Relaxed structures: Sr3Ca3SeTeS4

In Sr3Ca3SeTeS4, every Ca atom was replaced by Mg or Zn. Each began in the structure of Sr3Ca3SeTeS4, and the atoms and the lattice relaxed within its symmetry.

Sr3Ca3SeTeS4 (C2), relaxed in HSE06 (VASP):
{"group": "C2", "cell": {"a": 7.39, "b": 12.8, "c": 14.13, "beta": 100.14}, "sites": [["Ca", "4c", 0.1055, 0.1703, 0.8774], ["Ca", "4c", 0.1323, 0.8388, 0.8792], ["Ca", "4c", 0.1425, 0.4907, 0.8795], ["S", "2a", 0, 0.3334, 0], ["S", "2a", 0, 0.9994, 0], ["S", "2b", 0, 0.5003, 0.5], ["S", "2b", 0, 0.8337, 0.5], ["S", "4c", 0.2444, 0.1669, 0.2383], ["S", "4c", 0.2473, 0.8319, 0.2381], ["Se", "4c", 0.2467, 0.5029, 0.2376], ["Sr", "4c", 0.1035, 0.6695, 0.3656], ["Sr", "4c", 0.1283, 0.3391, 0.3674], ["Sr", "4c", 0.136, 0.9917, 0.3673], ["Te", "2a", 0, 0.6647, 0], ["Te", "2b", 0, 0.1649, 0.5]]}

Sr3Ca3SeTeS4 (C2), relaxed in PBEsol (GPAW):
{"group": "C2", "cell": {"a": 7.313, "b": 12.658, "c": 13.978, "beta": 100.14}, "sites": [["Ca", "4c", 0.1057, 0.1704, 0.878], ["Ca", "4c", 0.1323, 0.8387, 0.8793], ["Ca", "4c", 0.1426, 0.4907, 0.8796], ["S", "2a", 0, 0.3338, 0], ["S", "2a", 0, 0.9994, 0], ["S", "2b", 0, 0.5002, 0.5], ["S", "2b", 0, 0.8341, 0.5], ["S", "4c", 0.2444, 0.1668, 0.2376], ["S", "4c", 0.247, 0.8311, 0.2375], ["Se", "4c", 0.2464, 0.5036, 0.2369], ["Sr", "4c", 0.1034, 0.6696, 0.3656], ["Sr", "4c", 0.1281, 0.339, 0.367], ["Sr", "4c", 0.1359, 0.9917, 0.3667], ["Te", "2a", 0, 0.6645, 0], ["Te", "2b", 0, 0.1647, 0.5]]}

Sr3Ca3SeTeS4 (C2), relaxed in r2SCAN (VASP):
{"group": "C2", "cell": {"a": 7.398, "b": 12.809, "c": 14.147, "beta": 100.13}, "sites": [["Ca", "4c", 0.1059, 0.1702, 0.8777], ["Ca", "4c", 0.1323, 0.8388, 0.8793], ["Ca", "4c", 0.1422, 0.4908, 0.8796], ["S", "2a", 0, 0.3335, 0], ["S", "2a", 0, 0.9994, 0], ["S", "2b", 0, 0.5003, 0.5], ["S", "2b", 0, 0.8338, 0.5], ["S", "4c", 0.2443, 0.1668, 0.2379], ["S", "4c", 0.2472, 0.8318, 0.2378], ["Se", "4c", 0.2467, 0.5029, 0.2373], ["Sr", "4c", 0.1036, 0.6695, 0.3655], ["Sr", "4c", 0.1282, 0.339, 0.3672], ["Sr", "4c", 0.1358, 0.9918, 0.367], ["Te", "2a", 0, 0.6648, 0], ["Te", "2b", 0, 0.1649, 0.5]]}

Sr3Ca3SeTeS4 (C2), relaxed in BEEF-vdW (VASP):
{"group": "C2", "cell": {"a": 7.461, "b": 12.921, "c": 14.263, "beta": 100.16}, "sites": [["Ca", "4c", 0.1048, 0.1706, 0.8773], ["Ca", "4c", 0.1323, 0.8388, 0.8792], ["Ca", "4c", 0.1433, 0.4904, 0.8797], ["S", "2a", 0, 0.3332, 0], ["S", "2a", 0, 0.9992, 0], ["S", "2b", 0, 0.5003, 0.5], ["S", "2b", 0, 0.8336, 0.5], ["S", "4c", 0.244, 0.1669, 0.2383], ["S", "4c", 0.2476, 0.8323, 0.2382], ["Se", "4c", 0.247, 0.5027, 0.2375], ["Sr", "4c", 0.1032, 0.6696, 0.3655], ["Sr", "4c", 0.1284, 0.3391, 0.3676], ["Sr", "4c", 0.1364, 0.9917, 0.3675], ["Te", "2a", 0, 0.6647, 0], ["Te", "2b", 0, 0.1649, 0.5]]}

Sr3Mg3SeTeS4 (C2), relaxed in PBEsol (GPAW):
{"group": "C2", "cell": {"a": 7.052, "b": 12.186, "c": 13.499, "beta": 100.06}, "sites": [["Mg", "4c", 0.1023, 0.1734, 0.884], ["Mg", "4c", 0.1363, 0.8398, 0.8874], ["Mg", "4c", 0.1526, 0.4877, 0.8878], ["S", "2a", 0, 0.3316, 0], ["S", "2a", 0, 0.9969, 0], ["S", "2b", 0, 0.5013, 0.5], ["S", "2b", 0, 0.8335, 0.5], ["S", "4c", 0.2352, 0.1667, 0.2209], ["S", "4c", 0.2463, 0.8322, 0.2208], ["Se", "4c", 0.2435, 0.5029, 0.2184], ["Sr", "4c", 0.1008, 0.6693, 0.3562], ["Sr", "4c", 0.1269, 0.3399, 0.3589], ["Sr", "4c", 0.133, 0.9917, 0.3582], ["Te", "2a", 0, 0.6645, 0], ["Te", "2b", 0, 0.165, 0.5]]}

Sr3Mg3SeTeS4 (C2), relaxed in r2SCAN (VASP):
{"group": "C2", "cell": {"a": 7.116, "b": 12.279, "c": 13.633, "beta": 99.97}, "sites": [["Mg", "4c", 0.1037, 0.1762, 0.8819], ["Mg", "4c", 0.1406, 0.8411, 0.8907], ["Mg", "4c", 0.1566, 0.4892, 0.8876], ["S", "2a", 0, 0.3292, 0], ["S", "2a", 0, 0.9923, 0], ["S", "2b", 0, 0.5014, 0.5], ["S", "2b", 0, 0.8327, 0.5], ["S", "4c", 0.2337, 0.166, 0.2201], ["S", "4c", 0.2495, 0.8332, 0.2208], ["Se", "4c", 0.2454, 0.5019, 0.2182], ["Sr", "4c", 0.1012, 0.669, 0.3552], ["Sr", "4c", 0.128, 0.3399, 0.3591], ["Sr", "4c", 0.1333, 0.9914, 0.3584], ["Te", "2a", 0, 0.6636, 0], ["Te", "2b", 0, 0.1651, 0.5]]}

Sr3Mg3SeTeS4 (C2), relaxed in BEEF-vdW (VASP):
{"group": "C2", "cell": {"a": 7.182, "b": 12.399, "c": 13.731, "beta": 100.01}, "sites": [["Mg", "4c", 0.1029, 0.1782, 0.8812], ["Mg", "4c", 0.1403, 0.8412, 0.8908], ["Mg", "4c", 0.1589, 0.4894, 0.8874], ["S", "2a", 0, 0.3278, 0], ["S", "2a", 0, 0.9902, 0], ["S", "2b", 0, 0.5015, 0.5], ["S", "2b", 0, 0.8324, 0.5], ["S", "4c", 0.2336, 0.1658, 0.2207], ["S", "4c", 0.2497, 0.3335, 0.7784], ["Se", "4c", 0.2455, 0.5018, 0.2184], ["Sr", "4c", 0.1008, 0.669, 0.3554], ["Sr", "4c", 0.1284, 0.34, 0.3595], ["Sr", "4c", 0.1335, 0.9913, 0.3589], ["Te", "2a", 0, 0.6626, 0], ["Te", "2b", 0, 0.1651, 0.5]]}

Sr3Zn3SeTeS4 (C2), relaxed in PBEsol (GPAW):
{"group": "C2", "cell": {"a": 7.41, "b": 11.887, "c": 13.064, "beta": 96.98}, "sites": [["S", "2a", 0, 0.2668, 0], ["S", "2a", 0, 0.9209, 0], ["S", "2b", 0, 0.5125, 0.5], ["S", "2b", 0, 0.8421, 0.5], ["S", "4c", 0.2023, 0.3446, 0.7791], ["S", "4c", 0.2249, 0.6756, 0.7833], ["Se", "4c", 0.191, 0.0101, 0.7838], ["Sr", "4c", 0.122, 0.6792, 0.3512], ["Sr", "4c", 0.1514, 0.3511, 0.3549], ["Sr", "4c", 0.16, 0.0021, 0.3606], ["Te", "2a", 0, 0.5989, 0], ["Te", "2b", 0, 0.178, 0.5], ["Zn", "4c", 0.1958, 0.1868, 0.8893], ["Zn", "4c", 0.2198, 0.8364, 0.8975], ["Zn", "4c", 0.2447, 0.5044, 0.89]]}

Sr3Zn3SeTeS4 (C2), relaxed in r2SCAN (VASP):
{"group": "C2", "cell": {"a": 7.484, "b": 11.992, "c": 13.231, "beta": 96.98}, "sites": [["S", "2a", 0, 0.2657, 0], ["S", "2a", 0, 0.9215, 0], ["S", "2b", 0, 0.5124, 0.5], ["S", "2b", 0, 0.8421, 0.5], ["S", "4c", 0.2028, 0.3447, 0.7793], ["S", "4c", 0.2235, 0.6759, 0.7824], ["Se", "4c", 0.1915, 0.0101, 0.7828], ["Sr", "4c", 0.1221, 0.6791, 0.3518], ["Sr", "4c", 0.1508, 0.3509, 0.355], ["Sr", "4c", 0.1594, 0.0021, 0.3608], ["Te", "2a", 0, 0.5986, 0], ["Te", "2b", 0, 0.1779, 0.5], ["Zn", "4c", 0.1961, 0.1868, 0.8887], ["Zn", "4c", 0.2198, 0.8367, 0.897], ["Zn", "4c", 0.2443, 0.5046, 0.8896]]}

Sr3Zn3SeTeS4 (C2), relaxed in BEEF-vdW (VASP):
{"group": "C2", "cell": {"a": 7.585, "b": 12.185, "c": 13.354, "beta": 96.93}, "sites": [["S", "2a", 0, 0.2668, 0], ["S", "2a", 0, 0.9205, 0], ["S", "2b", 0, 0.5123, 0.5], ["S", "2b", 0, 0.8425, 0.5], ["S", "4c", 0.2016, 0.3447, 0.7764], ["S", "4c", 0.2211, 0.6765, 0.7799], ["Se", "4c", 0.1913, 0.0107, 0.7805], ["Sr", "4c", 0.1209, 0.6793, 0.3533], ["Sr", "4c", 0.1502, 0.3507, 0.3559], ["Sr", "4c", 0.1593, 0.0022, 0.3617], ["Te", "2a", 0, 0.5992, 0], ["Te", "2b", 0, 0.1779, 0.5], ["Zn", "4c", 0.1933, 0.1874, 0.8876], ["Zn", "4c", 0.2172, 0.8365, 0.8944], ["Zn", "4c", 0.2401, 0.5023, 0.8896]]}
